Crystal record: CsRb2TcO4 (I-4)

This crystal was built from CsRb2ReO4 (I-4) by replacing Re by Tc.

HSE06: hybrid DFT (VASP), gave the structure
r2SCAN: meta-GGA DFT (VASP), relaxed for itself
PBEsol+SOC: plane-wave DFT (VASP), at the HSE06 geometry

Computing times, on virtual CPUs of a shared Intel Xeon server
Method | k-points | One run
HSE06 (VASP) | 3×3×3 | 5.5 min on 16 CPUs
r2SCAN (VASP) | 5×5×5 | 4.5 min on 1 CPU
PBEsol+SOC (VASP) | 5×5×5 | 6.4 min on 2 CPUs
mBJ (VASP) | 5×5×5 | 17 min on 1 CPU
r2SCAN-L (VASP) | 5×5×5 | 5.3 min on 6 CPUs
HSEsol (VASP) | 3×3×3 | 4.3 min on 16 CPUs
One run is the wall time to compute the 8-atom cell from scratch, at fixed geometry with those k-points, plus any analysis of its bands, orbitals and charges, which differs between methods. Semilocal runs correct the energies, forces and stresses of HSE06 (VASP) and HSEsol (VASP) for a coarse k-mesh, and a single run's time leaves them out.

A machine-learned potential finds that this structure, once disturbed, distorts and gains at least 18 meV per atom. The HSE06 k-mesh is coarse, which can put its gap about 0.05 eV off.

The crystal is tetragonal (I-4). Its primitive cell in fractional coordinates:
a, b, c = 6.37, 6.37, 6.37 Å; α, β, γ = 119.48°, 119.48°, 90.9°
O 0.6196 0.1409 0.1273
O 0.5078 0.3804 0.5214
O 0.0136 0.4922 0.8727
O 0.8591 0.9864 0.4786
Rb 0.5 0.5 0
Rb 0.25 0.75 0.5
Cs 0 0 0
Tc 0.75 0.25 0.5

Cs has 4 O at 2.94 Å; Rb has 4 O at 2.78 to 2.91 Å; Tc has 4 O at 1.80 Å.

Property | Method and value
Band gap (eV) | HSE06 gives 2.27, r2SCAN gives 1.28, PBEsol+SOC gives 0.78
Formation energy (eV/atom) | HSE06 gives −1.564, r2SCAN gives −1.725
Volume per atom (Å³) | HSE06 gives 23.02, r2SCAN gives 22.37
Harmonic-mean electron mass (m_e) | r2SCAN gives 1.608

In HSE06 the gap is indirect. LDA in the program Quantum ESPRESSO disagrees on the volume per atom, giving 20.34 Å³. PBEsol+DMFT in the program w2dynamics has no result, as its Monte Carlo chains stayed in different states.

At 0 K, PBEsol in the program VASP finds no imaginary vibration at the zone centre, though the machine-learned potential PET-OMat-S finds it unstable, with imaginary vibration in a supercell of 64 atoms (down to 41i cm⁻¹).